Computed properties of CdCuW2O8 (P2)

CdCuW2O8 was built from CdZnW2O8 (P2; itself made from ZnWO4 by substitution) by replacing Zn by Cu.

How was it computed?
VASP relaxed the cell in PBE, with PBE PAW potentials (O, Cu, Cd, W_sv), a 520 eV cutoff, Gaussian smearing of 0.1 eV. That geometry also served for local-orbital PBE+U (GPAW; U = 5.0 eV on Cu 3d). A copy was also relaxed with the machine-learned potential SevenNet-0.

Computing times, on virtual CPUs of a shared server
Method | k-points | One run
PBE (VASP) | 7×6×7 | not given
PBE+U (GPAW) | 7×6×7 | 23 min on 8 CPUs
SevenNet-0 | n/a | under 1 s on 1 CPU
One run is the wall time to compute the 12-atom cell from scratch, at fixed geometry with those k-points, plus any analysis of its bands, orbitals and charges, which differs between methods.

A machine-learned potential finds that this structure, once disturbed, distorts and gains at least 5 meV per atom. Spin-orbit coupling is left out of the properties listed below, though the crystal holds W. The spins were started parallel, and another order may lie lower.

Where are the atoms?
The crystal is monoclinic (P2). Its primitive cell in POSCAR format:
CdCuW2O8
1.0
-0.1519 0 -4.892
0 6.0358 0
5.0183 0 0.058
O Cu Cd W
8 1 1 2
Direct
0.8018 0.0936 0.8081
0.1982 0.0936 0.1919
0.215 0.8911 0.6962
0.785 0.8911 0.3038
0.7536 0.3649 0.3651
0.2464 0.3649 0.6349
0.2563 0.6462 0.1724
0.7437 0.6462 0.8276
0.5 0.6935 0.5
0.5 0.3226 0
0 0.169 0.5
0 0.8235 0

What does the calculation predict?
Property | Method and value
Band gap (eV) | PBE gives 0.00, PBE+U gives 1.34
Formation energy (eV/atom) | PBE gives −1.698
Spin moment per atom (μB) | PBE gives 0.08, PBE+U gives 0.08
Volume per atom (Å³) | PBE gives 12.34, SevenNet-0 gives 12.58
Bulk modulus (GPa) | SevenNet-0 gives 80

It has no band gap in PBE, and the states at the Fermi level are mainly Cu d and O p.

What is known of its stability?
At 0 K, SevenNet-0 finds no imaginary vibration in a supercell of 48 atoms.